Crystal record: Mo2Rh12SnGe (I4/mmm)

This crystal was built from MoRh6Sn (P4/mmm) by replacing 50% of the Sn by Ge in an ordered pattern.

r2SCAN: meta-GGA DFT (VASP), gave the structure
PBEsol: plane-wave DFT (Quantum ESPRESSO), relaxed for itself
PET-MAD-S 1.6: machine-learned potential, relaxed for itself
optB86b-vdW: plane-wave DFT (VASP), at the r2SCAN geometry

Computing times, on virtual CPUs of a shared AMD EPYC server
Method | k-points | One run
r2SCAN (VASP) | 6×6×6 | not given
r2SCAN (GPAW) | 6×6×6 | 19 min on 8 CPUs
PBEsol (Quantum ESPRESSO) | 6×6×6 | not given
optB86b-vdW (VASP) | 6×6×6 | not given
PET-MAD-S 1.6 | n/a | under 1 s on 1 CPU
One run is the wall time to compute the 16-atom cell from scratch, at fixed geometry with those k-points, plus any analysis of its bands, orbitals and charges, which differs between methods.

The density of states is a broadened average over interpolated bands, and can be 20% or more from the value at the Fermi level itself.

The crystal is tetragonal (I4/mmm). Its primitive cell in extended XYZ format, in Å:
16
Lattice="3.8518 -3.8518 0 3.8518 3.8518 0 -3.8518 0 7.7153" pbc="T T T"
Mo 3.852 0 7.68
Mo 3.852 0 0.035
Rh 1.926 1.926 0
Rh 1.926 -1.926 0
Rh 1.926 1.926 3.858
Rh 1.926 -1.926 3.858
Rh 3.852 1.948 1.862
Rh 3.852 -1.948 1.862
Rh 0 -1.903 5.853
Rh 0 1.903 5.853
Rh 5.8 0 1.862
Rh 1.903 0 1.862
Rh -1.903 0 5.853
Rh 1.903 0 5.853
Ge 0 0 3.858
Sn 3.852 0 3.858

At 0 K, PET-MAD-S 1.6 finds no imaginary vibration in a supercell of 64 atoms. Its r2SCAN energy of mixing from MoRh6Sn and MoRh6Ge in the P4/mmm structure is +7 meV/atom.

Property | Method and value
Formation energy (eV/atom) | r2SCAN gives −0.285, PBEsol gives −0.294, PET-MAD-S 1.6 gives −0.293
Volume per atom (Å³) | r2SCAN gives 14.31, PBEsol gives 14.07, PET-MAD-S 1.6 gives 14.21
Bulk modulus (GPa) | PET-MAD-S 1.6 gives 226
Density of states within 0.4 eV of E_F (states/eV per atom) | r2SCAN gives 0.66, PBEsol gives 0.72, optB86b-vdW gives 0.74

It has no band gap in r2SCAN, and the states at the Fermi level are mainly Rh d.